Relaxed structures: HfV2

In HfV2, every Hf atom was replaced by Zr or Ta. Each began in the structure of HfV2, and the atoms and the lattice relaxed within its symmetry.

HfV2 (Fd-3m), relaxed in r2SCAN+SOC (our DFT code):
{"group": "Fd-3m", "origin": 2, "cell": {"a": 7.28}, "sites": [["Hf", "8b", 0.125, 0.125, 0.625], ["V", "16c", 0, 0, 0]]}

ZrV2 (Fd-3m), relaxed in r2SCAN+SOC (our DFT code):
{"group": "Fd-3m", "origin": 2, "cell": {"a": 7.329}, "sites": [["V", "16c", 0, 0, 0], ["Zr", "8b", 0.125, 0.125, 0.625]]}

TaV2 (Fd-3m), held on the lattice of HfV2, relaxed in r2SCAN (our DFT code):
{"group": "Fd-3m", "origin": 2, "cell": {"a": 7.291}, "sites": [["Ta", "8b", 0.125, 0.125, 0.625], ["V", "16c", 0, 0, 0]]}

TaV2 (Fd-3m), held on the lattice of HfV2, relaxed in PBE (ABINIT):
{"group": "Fd-3m", "origin": 2, "cell": {"a": 7.324}, "sites": [["Ta", "8b", 0.125, 0.125, 0.625], ["V", "16c", 0, 0, 0]]}

TaV2 (Fd-3m), held on the lattice of HfV2, relaxed in r2SCAN+SOC (our DFT code):
{"group": "Fd-3m", "origin": 2, "cell": {"a": 7.28}, "sites": [["Ta", "8b", 0.125, 0.125, 0.625], ["V", "16c", 0, 0, 0]]}
